Orthorhombic Ca2Cu2AsSb from first principles

This crystal was derived from Ca2Cu2AsSb (P-6m2) by rearranging the As and Sb atoms into a pattern of space group Pmma.

Method
The geometry is from r2SCAN (VASP, 520 eV cutoff) under symmetry constraints. Single-point runs followed with the hybrid HSE06 (VASP). Values from PBEsol (VASP) and the machine-learned potential PET-OMat-S follow a separate relaxation.

Computing times, on virtual CPUs of a shared AMD EPYC server
Method | k-points | One run
r2SCAN (VASP) | 4×8×5 | not given
r2SCAN (GPAW) | 4×8×5 | 34 min on 8 CPUs
PBEsol (VASP) | 4×8×5 | not given
rMS-RPBEl (VASP) | 4×8×5 | not given
HSE06 (VASP) | 3×5×3 | not given
PET-OMat-S | n/a | under 1 s on 1 CPU
One run is the wall time to compute the 12-atom cell from scratch, at fixed geometry with those k-points, plus any analysis of its bands, orbitals and charges, which differs between methods.

Spin-orbit coupling is left out of the properties listed below, though the crystal holds Sb.

Structure
The crystal is orthorhombic (Pmma). Its primitive cell in POSCAR format:
Ca2Cu2AsSb
1.0
0 0 -8.1469
2.1484 -3.7211 0
-6.4548 -3.7267 0
Ca Cu As Sb
4 4 2 2
Direct
0.7601 0 0
0.7601 0.5 0.5
0.2601 0 0
0.2601 0.5 0.5
0.0101 0.5 0.8191
0.0101 0 0.3496
0.5101 0 0.6504
0.5101 0.5 0.1809
0.0101 0 0.6687
0.5101 0 0.3313
0.0101 0.5 0.1659
0.5101 0.5 0.8341

Properties
Property | Method and value
Band gap (eV) | r2SCAN gives 0.02, HSE06 gives 0.37, PBEsol gives 0.00
Formation energy (eV/atom) | r2SCAN gives −0.851, PBEsol gives −0.737, PET-OMat-S gives −0.715
Volume per atom (Å³) | r2SCAN gives 21.74, PBEsol gives 21.08, PET-OMat-S gives 21.93
Bulk modulus (GPa) | PET-OMat-S gives 57

Stability
At 0 K, PET-OMat-S finds no imaginary vibration in a supercell of 24 atoms.